Ru2Cu3Al3 (P-6m2)

Ru2Cu3Al3 was built from Ir2Cu3Al3 (P-6m2; itself made from IrAl3 by substitution) by replacing Ir by Ru.

How was it computed?
We optimised the atoms and lattice with plane-wave PBE in Quantum ESPRESSO, keeping the symmetry. For comparison we relaxed it with the machine-learned potential SevenNet-l3i5 and LDA (VASP).

Computing times, on virtual CPUs of a shared server
Method | k-points | One run
PBE (Quantum ESPRESSO) | 10×10×5 | 2.7 min on 4 CPUs
LDA (VASP) | 10×10×5 | not given
SevenNet-l3i5 | n/a | under 1 s on 1 CPU
One run is the wall time to compute the 8-atom cell from scratch, at fixed geometry with those k-points, plus any analysis of its bands, orbitals and charges, which differs between methods.

A machine-learned potential finds that this structure, once disturbed, distorts and gains at least 131 meV per atom. The density of states is a broadened average over interpolated bands, and can be 20% or more from the value at the Fermi level itself.

Where are the atoms?
data_Ru2Cu3Al3
_symmetry_space_group_name_H-M 'P-6m2'
_symmetry_Int_Tables_number 187
_cell_length_a 4.181
_cell_length_b 4.181
_cell_length_c 7.721
_cell_angle_alpha 90
_cell_angle_beta 90
_cell_angle_gamma 120
loop_
_atom_site_label
_atom_site_fract_x
_atom_site_fract_y
_atom_site_fract_z
Al1 0.3333 0.6667 0.5
Al2 0 0 0.1763
Cu1 0.3333 0.6667 0
Cu2 0.6667 0.3333 0.3371
Ru1 0.6667 0.3333 0
Ru2 0 0 0.5

What is known of its stability?
At 0 K, SevenNet-l3i5 finds it unstable, with imaginary vibration at the zone centre (down to 74i cm⁻¹).

What does the calculation predict?
Method | Formation energy (eV/atom) | Volume per atom (Å³) | Bulk modulus (GPa) | Density of states at E_F (states/eV per atom)
PBE | −0.130 | 14.61 | n/a | 0.46
SevenNet-l3i5 | −0.163 | 14.68 | 125 | n/a
LDA | −0.112 | 13.82 | n/a | 0.43

It has no band gap in PBE.